Relaxed structures: WPtCu

Superlattices of WPtCu and WPtAl were built with (100) interfaces. Each has n planes of Cu and then n of Al, and n was varied. Indices refer to the conventional cell of the ordered crystal (P4/nmm). Each stands free: its atoms and lattice relaxed, so the two kinds of layer share one in-plane lattice. The two pure crystals are given unstrained, in the same structure.

WPtCu (P4/nmm), relaxed in PBEsol (VASP):
{"group": "P4/nmm", "origin": 2, "cell": {"a": 2.745, "c": 11.164}, "sites": [["Cu", "2c", 0.25, 0.25, 0.5684], ["Pt", "2c", 0.25, 0.25, 0.2671], ["W", "2c", 0.25, 0.25, 0.9031]]}

W2Pt2AlCu (P4mm), 1 + 1 superlattice, relaxed in PBEsol (VASP):
{"group": "P4mm", "cell": {"a": 2.744, "c": 11.484}, "sites": [["Al", "1a", 0, 0, 0.4277], ["Cu", "1b", 0.5, 0.5, 0.5726], ["Pt", "1a", 0, 0, 0.7364], ["Pt", "1b", 0.5, 0.5, 0.2682], ["W", "1a", 0, 0, 0.0932], ["W", "1b", 0.5, 0.5, 0.9018]]}

W2Pt2AlCu (P21/m), 2 + 2 superlattice, relaxed in PBEsol (VASP):
{"group": "P2_1/m", "cell": {"a": 5.439, "b": 2.737, "c": 11.708, "beta": 90.67}, "sites": [["Al", "2e", 0.3644, 0.25, 0.5857], ["Cu", "2e", 0.139, 0.75, 0.4301], ["Pt", "2e", 0.1166, 0.75, 0.7372], ["Pt", "2e", 0.3797, 0.25, 0.2604], ["W", "2e", 0.1267, 0.75, 0.0925], ["W", "2e", 0.3725, 0.25, 0.9046]]}

WPtAl (P4/nmm), relaxed in r2SCAN (VASP):
{"group": "P4/nmm", "origin": 2, "cell": {"a": 2.745, "c": 12.127}, "sites": [["Al", "2c", 0.25, 0.25, 0.5878], ["Pt", "2c", 0.25, 0.25, 0.2576], ["W", "2c", 0.25, 0.25, 0.9091]]}

WPtAl (P4/nmm), relaxed in PBEsol (VASP):
{"group": "P4/nmm", "origin": 2, "cell": {"a": 2.74, "c": 12.073}, "sites": [["Al", "2c", 0.25, 0.25, 0.5887], ["Pt", "2c", 0.25, 0.25, 0.2553], ["W", "2c", 0.25, 0.25, 0.9094]]}
